Relaxed structures: MoAg

Biaxial strain was applied to MoAg in the (001) plane. Positive strain is tensile. Indices refer to the conventional cell of the ordered crystal (Cmmm). On the tetragonal axes of the simpler crystal in which Mo and Ag aren't told apart, (001) is of the type {001}. The atoms and the rest of the lattice relaxed, so that the only stress is the imposed one.

MoAg (Cmmm), unstable to distortion according to a learned potential, relaxed in PBEsol (GPAW):
{"group": "Cmmm", "cell": {"a": 3.721, "b": 3.743, "c": 4.503}, "sites": [["Ag", "2c", 0, 0.5, 0.5], ["Mo", "2a", 0, 0, 0]]}

MoAg (Cmmm), unstable to distortion according to a learned potential, relaxed in LDA (VASP):
{"group": "Cmmm", "cell": {"a": 3.687, "b": 3.719, "c": 4.478}, "sites": [["Ag", "2c", 0, 0.5, 0.5], ["Mo", "2a", 0, 0, 0]]}

MoAg (Cmmm), unstable to distortion according to a learned potential, relaxed in TPSS (VASP):
{"group": "Cmmm", "cell": {"a": 3.751, "b": 3.772, "c": 4.534}, "sites": [["Ag", "2c", 0, 0.5, 0.5], ["Mo", "2a", 0, 0, 0]]}

MoAg (Cmmm), -1.6% biaxial strain in the (001) plane, relaxed in PBEsol (GPAW):
{"group": "Cmmm", "cell": {"a": 3.661, "b": 3.684, "c": 4.575}, "sites": [["Ag", "2c", 0, 0.5, 0.5], ["Mo", "2a", 0, 0, 0]]}

MoAg (Cmmm), -1.6% biaxial strain in the (001) plane, relaxed in LDA (VASP):
{"group": "Cmmm", "cell": {"a": 3.626, "b": 3.661, "c": 4.551}, "sites": [["Ag", "2c", 0, 0.5, 0.5], ["Mo", "2a", 0, 0, 0]]}

MoAg (Cmmm), -0.8% biaxial strain in the (001) plane, relaxed in PBEsol (GPAW):
{"group": "Cmmm", "cell": {"a": 3.691, "b": 3.714, "c": 4.54}, "sites": [["Ag", "2c", 0, 0.5, 0.5], ["Mo", "2a", 0, 0, 0]]}

MoAg (Cmmm), -0.8% biaxial strain in the (001) plane, relaxed in LDA (VASP):
{"group": "Cmmm", "cell": {"a": 3.656, "b": 3.691, "c": 4.515}, "sites": [["Ag", "2c", 0, 0.5, 0.5], ["Mo", "2a", 0, 0, 0]]}

MoAg (Cmmm), +0.8% biaxial strain in the (001) plane, relaxed in PBEsol (GPAW):
{"group": "Cmmm", "cell": {"a": 3.75, "b": 3.774, "c": 4.466}, "sites": [["Ag", "2c", 0, 0.5, 0.5], ["Mo", "2a", 0, 0, 0]]}

MoAg (Cmmm), +0.8% biaxial strain in the (001) plane, relaxed in LDA (VASP):
{"group": "Cmmm", "cell": {"a": 3.715, "b": 3.75, "c": 4.44}, "sites": [["Ag", "2c", 0, 0.5, 0.5], ["Mo", "2a", 0, 0, 0]]}

MoAg (Cmmm), +1.6% biaxial strain in the (001) plane, relaxed in PBEsol (GPAW):
{"group": "Cmmm", "cell": {"a": 3.78, "b": 3.804, "c": 4.428}, "sites": [["Ag", "2c", 0, 0.5, 0.5], ["Mo", "2a", 0, 0, 0]]}

MoAg (Cmmm), +1.6% biaxial strain in the (001) plane, relaxed in LDA (VASP):
{"group": "Cmmm", "cell": {"a": 3.744, "b": 3.78, "c": 4.402}, "sites": [["Ag", "2c", 0, 0.5, 0.5], ["Mo", "2a", 0, 0, 0]]}

MoAg (Cmmm), +1.6% biaxial strain in the (001) plane, relaxed in TPSS (VASP):
{"group": "Cmmm", "cell": {"a": 3.812, "b": 3.832, "c": 4.46}, "sites": [["Ag", "2c", 0, 0.5, 0.5], ["Mo", "2a", 0, 0, 0]]}

MoAg (Cmmm), +1.6% biaxial strain in the (001) plane, other dimensions held, relaxed in PBEsol (GPAW):
{"group": "Cmmm", "cell": {"a": 3.78, "b": 3.804, "c": 4.503}, "sites": [["Ag", "2c", 0, 0.5, 0.5], ["Mo", "2a", 0, 0, 0]]}

MoAg (Cmmm), +1.6% biaxial strain in the (001) plane, other dimensions held, relaxed in LDA (VASP):
{"group": "Cmmm", "cell": {"a": 3.744, "b": 3.78, "c": 4.477}, "sites": [["Ag", "2c", 0, 0.5, 0.5], ["Mo", "2a", 0, 0, 0]]}
